Monoclinic Fe2CoNi3 from first principles

The starting structure is that of Ni (Fm-3m), with 1/6 of the Ni replaced by Co and 1/3 of the Ni replaced by Fe in one ordered arrangement.

VASP relaxed the cell in PBE, with PBE PAW potentials (Fe, Co, Ni), a 450 eV cutoff, Gaussian smearing of 0.1 eV. A copy was also relaxed with the machine-learned potential PET-OMat-S.

Computing times, on virtual CPUs of a shared server
Method | k-points | One run
PBE (VASP) | 10×10×9 | 3.9 min on 4 CPUs
PET-OMat-S | n/a | under 1 s on 1 CPU
One run is the wall time to compute the 6-atom cell from scratch, at fixed geometry with those k-points, plus any analysis of its bands, orbitals and charges, which differs between methods.

The density of states is a broadened average over interpolated bands, and can be 20% or more from the value at the Fermi level itself. The spins were started parallel, and another order may lie lower.

The crystal is monoclinic (C2). Its primitive cell in extended XYZ format, in Å:
6
Lattice="2.1806 -3.7556 -0.0311 2.1806 3.7556 -0.0311 -1.5127 0 4.1159" pbc="T T T"
Fe 1.424 2.556 2.027
Fe 2.181 1.201 -0.031
Co 1.424 -2.474 2.027
Ni 2.181 3.739 -0.031
Ni 1.424 0.019 2.027
Ni 2.181 -1.287 -0.031

At 0 K, PET-OMat-S finds no imaginary vibration in a supercell of 48 atoms.

Property | PBE | PET-OMat-S
Formation energy (eV/atom) | −0.032 | −0.031
Spin moment per atom (μB) | 1.46 | n/a
Volume per atom (Å³) | 11.18 | 11.10
Bulk modulus (GPa) | n/a | 186
Density of states at E_F (states/eV per atom) | 0.95 | n/a

It has no band gap in PBE, and the states at the Fermi level are mainly Ni d, Fe d and Co d.